Relaxed structures: V2MoSi

In V2MoSi, every V atom was replaced by Ti, Ta or W. Each began in the structure of V2MoSi, and the atoms and the lattice relaxed within its symmetry.

Ti2MoSi (P42/mmc), relaxed in PBEsol:
{"group": "P4_2/mmc", "cell": {"a": 4.866, "c": 4.943}, "sites": [["Mo", "2f", 0.5, 0.5, 0.25], ["Si", "2c", 0, 0.5, 0], ["Ti", "4j", 0, 0.2526, 0.5]]}

Ta2MoSi (P42/mmc), relaxed in PBEsol:
{"group": "P4_2/mmc", "cell": {"a": 5.01, "c": 4.973}, "sites": [["Mo", "2f", 0.5, 0.5, 0.25], ["Si", "2c", 0, 0.5, 0], ["Ta", "4j", 0, 0.2503, 0.5]]}

W2MoSi (P42/mmc), relaxed in PBEsol:
{"group": "P4_2/mmc", "cell": {"a": 4.908, "c": 4.846}, "sites": [["Mo", "2f", 0.5, 0.5, 0.25], ["Si", "2c", 0, 0.5, 0], ["W", "4j", 0, 0.2499, 0.5]]}

W2MoSi (P42/mmc), held on the lattice of V2MoSi, relaxed in r2SCAN:
{"group": "P4_2/mmc", "cell": {"a": 4.709, "c": 4.84}, "sites": [["Mo", "2f", 0.5, 0.5, 0.25], ["Si", "2c", 0, 0.5, 0], ["W", "4j", 0, 0.25, 0.5]]}

W2MoSi (P42/mmc), held on the lattice of V2MoSi, relaxed in PBEsol:
{"group": "P4_2/mmc", "cell": {"a": 4.681, "c": 4.821}, "sites": [["Mo", "2f", 0.5, 0.5, 0.25], ["Si", "2c", 0, 0.5, 0], ["W", "4j", 0, 0.25, 0.5]]}
